Tetragonal TiTaAgAl5 from first principles

This crystal was modelled from TiTaRuAl5 (P4/mmm; itself made from TiTaAl6 by substitution) by replacing Ru by Ag.

Our DFT code relaxed the cell in r2SCAN, with our DFT code's soft PAW datasets, plane waves to 500 eV, Gaussian smearing of 0.1 eV. That geometry also served for the hybrid HSE06 (our DFT code). A copy was also relaxed with PBEsol (our DFT code) and the machine-learned potential SevenNet-l3i5.

Computing times, on virtual CPUs of a shared Intel Xeon server
Method | k-points | One run
r2SCAN (our DFT code) | 10×10×5 | 56 s on 1 CPU
r2SCAN (VASP) | 10×10×5 | not given
PBEsol (our DFT code) | 10×10×5 | 31 s on 1 CPU
HLE17 (VASP) | 10×10×5 | not given
HSE06 (our DFT code) | 8×8×4 | 56 s on 4 CPUs
SevenNet-l3i5 | n/a | under 1 s on 1 CPU
One run is the wall time to compute the 8-atom cell from scratch, at fixed geometry with those k-points, plus any analysis of its bands, orbitals and charges, which differs between methods.

HSE06 tends to make a metal's bands too wide and its moments too large, so a GGA is often nearer to measurement. The density of states is a broadened average over interpolated bands, and can be 20% or more from the value at the Fermi level itself.

The crystal is tetragonal (P4/mmm). Its primitive cell in JSON:
{"lattice_angstrom": [[3.8638, 0.0, 0.0], [0.0, 3.8638, 0.0], [0.0, 0.0, 8.6633]], "species": ["Al", "Al", "Al", "Al", "Al", "Ti", "Ag", "Ta"], "fractional": [[0.5, 0.5, 0.0], [0.0, 0.5, 0.2487], [0.5, 0.0, 0.7513], [0.5, 0.0, 0.2487], [0.0, 0.5, 0.7513], [0.5, 0.5, 0.5], [0.0, 0.0, 0.5], [0.0, 0.0, 0.0]]}

Property | Method and value
Formation energy (eV/atom) | r2SCAN gives −0.186, PBEsol gives −0.177, SevenNet-l3i5 gives −0.233
Volume per atom (Å³) | r2SCAN gives 16.17, PBEsol gives 16.02, SevenNet-l3i5 gives 16.20
Bulk modulus (GPa) | PBEsol gives 123, SevenNet-l3i5 gives 120
Density of states at E_F (states/eV per atom) | r2SCAN gives 0.66, HSE06 gives 0.50, PBEsol gives 0.74
Shear modulus (GPa) | PBEsol gives 68, SevenNet-l3i5 gives 30
Debye temperature from elasticity (K) | PBEsol gives 437, SevenNet-l3i5 gives 298

It has no band gap in r2SCAN. It has none in HSE06 either.

At 0 K, PBEsol finds an imaginary vibration in a supercell of 256 atoms, which may only come from too few k-points.